Relaxed structures: Cd4HgS3Te2

In Cd4HgS3Te2, every Hg atom was replaced by Mg, Zn or Pb. Each began in the structure of Cd4HgS3Te2, and the atoms and the lattice relaxed within its symmetry.

Cd4HgS3Te2 (R3m), relaxed in HISS+SOC (our DFT code):
{"group": "R3m", "cell": {"a": 4.322, "c": 53.147}, "sites": [["Cd", "3a", 0, 0, 0.2082], ["Cd", "3a", 0, 0, 0.3922], ["Cd", "3a", 0, 0, 0.6025], ["Cd", "3a", 0, 0, 0.8004], ["Hg", "3a", 0, 0, 0.9974], ["S", "3a", 0, 0, 0.0452], ["S", "3a", 0, 0, 0.2557], ["S", "3a", 0, 0, 0.6503], ["Te", "3a", 0, 0, 0.4452], ["Te", "3a", 0, 0, 0.853]]}

Cd4HgS3Te2 (R3m), relaxed in LDA (CP2K):
{"group": "R3m", "cell": {"a": 4.285, "c": 52.637}, "sites": [["Cd", "3a", 0, 0, 0.2084], ["Cd", "3a", 0, 0, 0.3919], ["Cd", "3a", 0, 0, 0.6025], ["Cd", "3a", 0, 0, 0.8005], ["Hg", "3a", 0, 0, 0.997], ["S", "3a", 0, 0, 0.0454], ["S", "3a", 0, 0, 0.2558], ["S", "3a", 0, 0, 0.6503], ["Te", "3a", 0, 0, 0.4451], ["Te", "3a", 0, 0, 0.853]]}

Cd4MgS3Te2 (R3m), relaxed in PBEsol (our DFT code):
{"group": "R3m", "cell": {"a": 4.28, "c": 52.561}, "sites": [["Cd", "3a", 0, 0, 0.1999], ["Cd", "3a", 0, 0, 0.3962], ["Cd", "3a", 0, 0, 0.6091], ["Cd", "3a", 0, 0, 0.7912], ["Mg", "3a", 0, 0, 0.0029], ["S", "3a", 0, 0, 0.348], ["S", "3a", 0, 0, 0.7434], ["S", "3a", 0, 0, 0.9564], ["Te", "3a", 0, 0, 0.1471], ["Te", "3a", 0, 0, 0.5558]]}

Cd4MgS3Te2 (R3m), relaxed in HISS+SOC (our DFT code):
{"group": "R3m", "cell": {"a": 4.296, "c": 52.845}, "sites": [["Cd", "3a", 0, 0, 0.2087], ["Cd", "3a", 0, 0, 0.391], ["Cd", "3a", 0, 0, 0.6039], ["Cd", "3a", 0, 0, 0.8001], ["Mg", "3a", 0, 0, 0.9973], ["S", "3a", 0, 0, 0.0434], ["S", "3a", 0, 0, 0.2564], ["S", "3a", 0, 0, 0.6519], ["Te", "3a", 0, 0, 0.4443], ["Te", "3a", 0, 0, 0.8529]]}

Cd4MgS3Te2 (R3m), relaxed in LDA (CP2K):
{"group": "R3m", "cell": {"a": 4.267, "c": 52.268}, "sites": [["Cd", "3a", 0, 0, 0.2], ["Cd", "3a", 0, 0, 0.3963], ["Cd", "3a", 0, 0, 0.6091], ["Cd", "3a", 0, 0, 0.7914], ["Mg", "3a", 0, 0, 0.0028], ["S", "3a", 0, 0, 0.348], ["S", "3a", 0, 0, 0.7436], ["S", "3a", 0, 0, 0.9561], ["Te", "3a", 0, 0, 0.1471], ["Te", "3a", 0, 0, 0.5557]]}

Cd4ZnS3Te2 (R3m), relaxed in PBEsol (our DFT code):
{"group": "R3m", "cell": {"a": 4.226, "c": 52.495}, "sites": [["Cd", "3a", 0, 0, 0.2], ["Cd", "3a", 0, 0, 0.3948], ["Cd", "3a", 0, 0, 0.6103], ["Cd", "3a", 0, 0, 0.7904], ["S", "3a", 0, 0, 0.3466], ["S", "3a", 0, 0, 0.7429], ["S", "3a", 0, 0, 0.9582], ["Te", "3a", 0, 0, 0.1474], ["Te", "3a", 0, 0, 0.557], ["Zn", "3a", 0, 0, 0.0023]]}

Cd4ZnS3Te2 (R3m), relaxed in HISS+SOC (our DFT code):
{"group": "R3m", "cell": {"a": 4.251, "c": 52.718}, "sites": [["Cd", "3a", 0, 0, 0.2001], ["Cd", "3a", 0, 0, 0.3949], ["Cd", "3a", 0, 0, 0.6101], ["Cd", "3a", 0, 0, 0.7907], ["S", "3a", 0, 0, 0.3469], ["S", "3a", 0, 0, 0.7431], ["S", "3a", 0, 0, 0.958], ["Te", "3a", 0, 0, 0.1474], ["Te", "3a", 0, 0, 0.5568], ["Zn", "3a", 0, 0, 0.002]]}

Cd4ZnS3Te2 (R3m), relaxed in LDA (CP2K):
{"group": "R3m", "cell": {"a": 4.202, "c": 52.195}, "sites": [["Cd", "3a", 0, 0, 0.2001], ["Cd", "3a", 0, 0, 0.3946], ["Cd", "3a", 0, 0, 0.6104], ["Cd", "3a", 0, 0, 0.7904], ["S", "3a", 0, 0, 0.3463], ["S", "3a", 0, 0, 0.7428], ["S", "3a", 0, 0, 0.9585], ["Te", "3a", 0, 0, 0.1474], ["Te", "3a", 0, 0, 0.5571], ["Zn", "3a", 0, 0, 0.0025]]}

Cd4PbS3Te2 (R3m), unstable to distortion according to a learned potential, relaxed in PBEsol (our DFT code):
{"group": "R3m", "cell": {"a": 4.364, "c": 55.036}, "sites": [["Cd", "3a", 0, 0, 0.2063], ["Cd", "3a", 0, 0, 0.3976], ["Cd", "3a", 0, 0, 0.5972], ["Cd", "3a", 0, 0, 0.8021], ["Pb", "3a", 0, 0, 0.9983], ["S", "3a", 0, 0, 0.0516], ["S", "3a", 0, 0, 0.2522], ["S", "3a", 0, 0, 0.6433], ["Te", "3a", 0, 0, 0.4487], ["Te", "3a", 0, 0, 0.8528]]}

Cd4PbS3Te2 (R3m), unstable to distortion according to a learned potential, relaxed in HISS+SOC (our DFT code):
{"group": "R3m", "cell": {"a": 4.381, "c": 55.424}, "sites": [["Cd", "3a", 0, 0, 0.2062], ["Cd", "3a", 0, 0, 0.3978], ["Cd", "3a", 0, 0, 0.5972], ["Cd", "3a", 0, 0, 0.8021], ["Pb", "3a", 0, 0, 0.998], ["S", "3a", 0, 0, 0.0516], ["S", "3a", 0, 0, 0.252], ["S", "3a", 0, 0, 0.6433], ["Te", "3a", 0, 0, 0.4488], ["Te", "3a", 0, 0, 0.8529]]}

Cd4PbS3Te2 (R3m), unstable to distortion according to a learned potential, relaxed in LDA (CP2K):
{"group": "R3m", "cell": {"a": 4.34, "c": 54.497}, "sites": [["Cd", "3a", 0, 0, 0.2063], ["Cd", "3a", 0, 0, 0.3971], ["Cd", "3a", 0, 0, 0.5976], ["Cd", "3a", 0, 0, 0.8019], ["Pb", "3a", 0, 0, 0.9982], ["S", "3a", 0, 0, 0.0511], ["S", "3a", 0, 0, 0.2525], ["S", "3a", 0, 0, 0.644], ["Te", "3a", 0, 0, 0.4484], ["Te", "3a", 0, 0, 0.8528]]}

Cd4PbS3Te2 (R3m), held on the lattice of Cd4HgS3Te2, relaxed in r2SCAN (our DFT code):
{"group": "R3m", "cell": {"a": 4.352, "c": 53.405}, "sites": [["Cd", "3a", 0, 0, 0.2064], ["Cd", "3a", 0, 0, 0.3966], ["Cd", "3a", 0, 0, 0.5967], ["Cd", "3a", 0, 0, 0.8017], ["Pb", "3a", 0, 0, 0.9982], ["S", "3a", 0, 0, 0.0519], ["S", "3a", 0, 0, 0.2532], ["S", "3a", 0, 0, 0.6437], ["Te", "3a", 0, 0, 0.4485], ["Te", "3a", 0, 0, 0.8532]]}

Cd4PbS3Te2 (R3m), held on the lattice of Cd4HgS3Te2, relaxed in PBEsol (our DFT code):
{"group": "R3m", "cell": {"a": 4.306, "c": 52.99}, "sites": [["Cd", "3a", 0, 0, 0.1983], ["Cd", "3a", 0, 0, 0.4034], ["Cd", "3a", 0, 0, 0.6034], ["Cd", "3a", 0, 0, 0.7935], ["Pb", "3a", 0, 0, 0.0016], ["S", "3a", 0, 0, 0.3564], ["S", "3a", 0, 0, 0.7468], ["S", "3a", 0, 0, 0.948], ["Te", "3a", 0, 0, 0.147], ["Te", "3a", 0, 0, 0.5516]]}

Cd4PbS3Te2 (R3m), held on the lattice of Cd4HgS3Te2, relaxed in HISS+SOC (our DFT code):
{"group": "R3m", "cell": {"a": 4.322, "c": 53.135}, "sites": [["Cd", "3a", 0, 0, 0.2063], ["Cd", "3a", 0, 0, 0.3967], ["Cd", "3a", 0, 0, 0.5968], ["Cd", "3a", 0, 0, 0.8016], ["Pb", "3a", 0, 0, 0.9982], ["S", "3a", 0, 0, 0.0519], ["S", "3a", 0, 0, 0.253], ["S", "3a", 0, 0, 0.6438], ["Te", "3a", 0, 0, 0.4486], ["Te", "3a", 0, 0, 0.8531]]}

Cd4PbS3Te2 (R3m), held on the lattice of Cd4HgS3Te2, relaxed in LDA (CP2K):
{"group": "R3m", "cell": {"a": 4.285, "c": 52.639}, "sites": [["Cd", "3a", 0, 0, 0.1985], ["Cd", "3a", 0, 0, 0.4027], ["Cd", "3a", 0, 0, 0.6039], ["Cd", "3a", 0, 0, 0.7934], ["Pb", "3a", 0, 0, 0.0017], ["S", "3a", 0, 0, 0.3556], ["S", "3a", 0, 0, 0.7466], ["S", "3a", 0, 0, 0.9485], ["Te", "3a", 0, 0, 0.147], ["Te", "3a", 0, 0, 0.552]]}
